Crystal record: Pb2CdS2Se (Imm2)

The starting structure is that of PbS (Fm-3m), with 1/3 of the Pb replaced by Cd and 1/3 of the S replaced by Se in one ordered arrangement.

Structure relaxed by HSE06 in our DFT code. Also run on that structure: G0W0@HSE06 (VASP). Relaxed separately: r2SCAN (our DFT code).

Computing times, on virtual CPUs of a shared AMD EPYC server
Method | k-points | One run
HSE06 (our DFT code) | 7×7×7 | 90 s on 6 CPUs
r2SCAN (our DFT code) | 7×7×7 | 82 s on 1 CPU
GLLB-SC (GPAW) | 7×7×7 | not given
TASK (GPAW) | 7×7×7 | not given
DD-r2SCANH+SOC (our DFT code) | 4×4×4 | 2.9 min on 6 CPUs
G0W0@HSE06 (VASP) | 3×3×3 | not given
evGW0@r2SCAN (VASP) | 3×3×3 | not given
One run is the wall time to compute the 6-atom cell from scratch, at fixed geometry with those k-points, plus any analysis of its bands, orbitals and charges, which differs between methods. One run of DD-r2SCANH+SOC (our DFT code) leaves out the run for its permittivity.

A machine-learned potential finds that this structure, once disturbed, distorts and gains at least 6 meV per atom. The G0W0@HSE06 k-mesh misses a band edge, which was reached by a step of 0.14 eV along the r2SCAN bands. Spin-orbit coupling is left out of the properties listed below, though the crystal holds Pb. The formation energy's elemental references include the S8 molecule.

data_Pb2CdS2Se
_symmetry_space_group_name_H-M 'Imm2'
_symmetry_Int_Tables_number 44
_cell_length_a 4.096
_cell_length_b 6.002
_cell_length_c 12.441
_cell_angle_alpha 90
_cell_angle_beta 90
_cell_angle_gamma 90
loop_
_atom_site_label
_atom_site_fract_x
_atom_site_fract_y
_atom_site_fract_z
S1 0.5 0 0.4823
S2 0 0.5 0.3314
Se1 0.5 0 0.1842
Cd1 0 0 0.3407
Pb1 0 0 0.9934
Pb2 0 0 0.6679

At 0 K, PBEsol in our DFT code finds it unstable, with imaginary vibration at the zone centre (down to 57i cm⁻¹).

Property | Method and value
Band gap (eV) | HSE06 gives 1.02, G0W0@HSE06 gives 1.27, r2SCAN gives 0.79
Formation energy (eV/atom) | HSE06 gives −0.580, r2SCAN gives −0.675
Volume per atom (Å³) | HSE06 gives 25.49, r2SCAN gives 25.52
Harmonic-mean electron mass (m_e) | HSE06 gives 0.190

In HSE06 the gap is indirect. The self-consistent evGW0@r2SCAN in the program VASP gives a band gap of 1.13 eV. PBEsol in our DFT code disagrees on the band gap, giving 0.30 eV. All-electron PBEsol in the program FLEUR disagrees on the band gap, giving 0.37 eV.